Relaxed structures: CdSe

In CdSe, one Cd atom in 16 was replaced by Al, Zn or In. All runs used one cell of 32 atoms, in which the atoms and the lattice relaxed.

Zn substituting for Cd in CdSe (F-43m), 1 in 16, relaxed in PBEsol (GPAW):
{"group": "I-43m", "cell": {"a": 12.089}, "sites": [["Cd", "6b", 0, 0, 0.5], ["Cd", "24g", 0, 0.2474, 0.2474], ["Se", "8c", 0.1176, 0.1176, 0.1176], ["Se", "24g", 0.1242, 0.3738, 0.3738], ["Zn", "2a", 0, 0, 0]]}
